Relaxed structures: Zr3HfO8

One point defect at a time was put into Zr3HfO8: O vacancy (site 2 of 6); O vacancy (site 6 of 6); Li interstitial. The perfect cell has 24 atoms. Its lattice was held, and the atoms relaxed.

A neutral O vacancy (site 2 of 6) in Zr3HfO8 (Amm2), 24-atom cell, relaxed in PBE (VASP):
23
Lattice="0 7.2262 0 7.2302 0 0 -3.6151 3.6131 -5.2676" pbc="T T T"
Zr -1.789 3.613 -5.259
Zr 1.789 3.613 -5.259
O 3.615 3.613 -4.298
O 0 3.613 -4.242
O 0 7.226 -4.243
O 3.615 7.226 -4.248
O -1.816 5.453 -3.659
O 1.816 5.453 -3.659
O -1.816 8.999 -3.659
O 1.816 8.999 -3.659
Zr 3.615 5.434 -2.659
Zr 3.615 9.019 -2.659
Zr 0 5.461 -2.602
Zr 0 8.991 -2.602
O 0 3.613 -1.6
O 3.615 3.613 -1.605
O 3.615 7.226 -1.601
O 1.72 1.795 -1.022
O 5.51 1.795 -1.022
O 1.72 5.431 -1.022
O 5.51 5.431 -1.022
Hf 1.788 3.613 -0.001
Hf 5.442 3.613 -0.001

A neutral O vacancy (site 6 of 6) in Zr3HfO8 (Amm2), 24-atom cell, relaxed in PBE (VASP):
23
Lattice="0 7.2262 0 7.2302 0 0 -3.6151 3.6131 -5.2676" pbc="T T T"
Hf -1.832 7.226 -5.243
Hf 1.832 7.226 -5.243
O 0 7.226 -4.327
O 3.615 7.226 -4.261
O 0 3.613 -4.222
O 3.615 3.613 -4.224
O -1.798 5.425 -3.66
O 1.798 5.425 -3.66
O -1.798 9.027 -3.66
O 1.798 9.027 -3.66
Zr 0 1.826 -2.661
Zr 0 5.4 -2.661
Zr 3.615 1.861 -2.602
Zr 3.615 5.365 -2.602
O 0 3.613 -1.59
O 0 7.226 -1.612
O 3.615 7.226 -1.594
O 1.899 1.846 -1.021
O 5.331 1.846 -1.021
O 1.899 5.38 -1.021
O 5.331 5.38 -1.021
Zr 1.832 7.226 -0.02
Zr 5.398 7.226 -0.02

A neutral Li interstitial in Zr3HfO8 (Amm2), 24-atom cell, spin-polarized, relaxed in PBE (VASP):
25
Lattice="0 7.2262 0 7.2302 0 0 -3.6151 3.6131 -5.2676" pbc="T T T"
Zr 1.808 3.613 -5.257
Hf 1.808 7.226 -5.226
O 0.114 3.613 -4.173
O 3.501 3.613 -4.173
O -0.107 7.226 -4.218
O 3.723 7.226 -4.218
O -1.808 5.171 -3.699
O 1.808 5.651 -3.703
O 1.808 8.802 -3.703
O -1.808 9.282 -3.699
Li -1.808 3.613 -2.641
Zr 0.02 5.497 -2.636
Zr 3.595 5.497 -2.636
Zr 0.02 8.955 -2.636
Zr 3.595 8.955 -2.636
O -0.242 3.613 -1.608
O 3.857 3.613 -1.608
O 0.224 7.226 -1.511
O 3.391 7.226 -1.511
O 5.423 1.731 -1.05
O 1.808 1.943 -1.104
O 1.808 5.284 -1.104
O 5.423 5.495 -1.05
Hf 1.808 3.613 -0.023
Zr 1.808 7.226 -0.04
